MgCuAl (Imma)

This crystal was built from MgZnAl (Imma) by replacing Zn by Cu.

How was it computed?
Our DFT code relaxed the cell in r2SCAN, with our DFT code's soft PAW datasets, plane waves to 500 eV, Gaussian smearing of 0.1 eV. A copy was also relaxed with the hybrid HSE06 (our DFT code).

Computing times, on virtual CPUs of a shared Intel Xeon server
Method | k-points | One run
r2SCAN (our DFT code) | 10×10×10 | 1.8 min on 1 CPU
r2SCAN-L (VASP) | 10×10×10 | not given
r2SCAN+SOC (our DFT code) | 10×10×10 | 93 s on 2 CPUs
HISS (our DFT code) | 8×8×8 | 49 s on 6 CPUs
HSE06 (our DFT code) | 8×8×8 | 48 s on 6 CPUs
One run is the wall time to compute the 6-atom cell from scratch, at fixed geometry with those k-points, plus any analysis of its bands, orbitals and charges, which differs between methods.

The plasma energy is the unscreened one, from the bands' slopes on the Fermi surface, which was sampled on a fine grid of its own, and not on the k-mesh. It is not the plasmon's energy, which is shifted by transitions between bands. Among metals that have been measured, Drude fits to optical data mostly come within 10% of such values for simple and noble metals. They are up to about 40% lower for transition metals and their compounds, and lower still for strongly correlated ones. The mean over directions is a root mean square. The resistivity is only the part that phonons cause in a perfect, ordered crystal, by the Boltzmann equation with harmonic phonons and no thermal expansion. In tests, half of 74 compounds measured 1.1 to 2 times r2SCAN's value, or 1.2 to 2.1 times PBEsol's, in part from their defects. A quarter measured more, carbides often several times as much, and a few about a third less than was computed. The mean over directions is the inverse of the mean conductivity, and is near a polycrystal's value. HSE06 tends to make a metal's bands too wide and its moments too large, so a GGA is often nearer to measurement.

Where are the atoms?
{"space_group": "Imma (No. 74)", "abc_angstrom": [5.126, 5.21, 6.992], "angles": [90, 90, 90], "sites": [["Mg", "4e", 0, 0.25, 0.3817], ["Al", "4a", 0, 0, 0], ["Cu", "4d", 0.25, 0.25, 0.75]]}

What does the calculation predict?
Property | Method and value
Formation energy (eV/atom) | r2SCAN gives −0.207, HSE06 gives −0.199
Volume per atom (Å³) | r2SCAN gives 15.56, HSE06 gives 15.92
Resistivity from phonons at 300 K (mean over directions), in μΩ cm | r2SCAN gives 6.12
Drude plasma energy (mean over directions), in eV | r2SCAN gives 5.43

It has no band gap in r2SCAN. It has none in HISS or HSE06 either.

What is known of its stability?
At 0 K, r2SCAN finds no imaginary vibration in a supercell of 48 atoms.